Relaxed structures: Sc3In2N5

The amount of Cd in Sc3In2N5 was varied, by putting it in place of one In atom in cells of 40 and 20 atoms. In each cell the atoms and the lattice relaxed.

Cd substituting for In in Sc3In2N5 (C2/m), 12.5% Cd, spin-polarized, relaxed in PBE:
40
Lattice="5.153 4.5893 -5.1349 -5.153 4.5893 5.1349 5.1565 -4.5893 5.1376" pbc="T T T"
N 4.061 2.283 -2.051
In 4.105 4.589 -2.069
Sc 2.052 2.282 -1.026
Sc 2.052 6.897 -1.026
N 7.161 2.303 -0.923
N 2.02 4.589 -0.928
N 0.011 2.287 -0.009
Sc 5.16 2.307 0.018
Sc 0.014 4.589 -0.008
N 5.128 4.589 -0.044
N 0.011 6.891 -0.009
N 8.305 0 0.941
N 3.146 2.301 0.944
Sc 3.101 0 1.033
Sc 3.112 4.589 1.036
N 1.09 0 2.048
N 6.251 2.238 2.042
N 1.085 4.589 2.045
In 6.193 0 2.058
In 1.041 2.293 2.056
In 1.041 6.886 2.056
In 4.123 -2.305 3.082
N 4.063 0 3.092
N -1.092 2.307 3.084
In 4.123 2.305 3.082
In -1.051 4.589 3.072
N 3.995 4.589 3.125
Sc 2.057 0 4.127
Sc 2.044 4.589 4.116
N 2.008 2.286 4.212
N -3.124 4.589 4.251
N -0.009 4.589 5.128
Sc 5.153 4.589 5.115
Sc 0.007 2.282 5.153
N 3.198 0 6.034
N -2.007 2.288 6.079
Sc 3.099 -2.279 6.156
Sc 3.099 2.279 6.156
Cd 1.05 0 7.194
N 1.098 2.351 7.177

Cd substituting for In in Sc3In2N5 (C2/m), 25% Cd, relaxed in PBE:
20
Lattice="-0.0103 2.2928 5.1328 5.1749 -2.2916 -0.0112 5.1872 4.5865 -5.144" pbc="T T T"
N 8.405 2.29 -4.244
Cd 6.234 2.295 -3.09
N 6.297 4.642 -3.116
In 9.304 2.286 -2.092
N 4.002 2.3 -2.02
Sc 7.222 0.026 -1.039
Sc 7.243 4.564 -1.036
N 7.2 2.303 -0.893
N 5.167 4.58 -0.062
N 5.172 0.008 -0.032
Sc 5.178 2.314 -0.009
Sc 5.198 6.859 -0.005
N 3.161 2.3 0.939
Sc 3.11 -0.015 1.008
Sc 3.119 4.601 1.038
N 6.25 2.239 2.029
In 1.042 2.292 2.054
N 4.073 -0.006 3.071
In 4.123 2.303 3.065
N 2.018 2.282 4.209
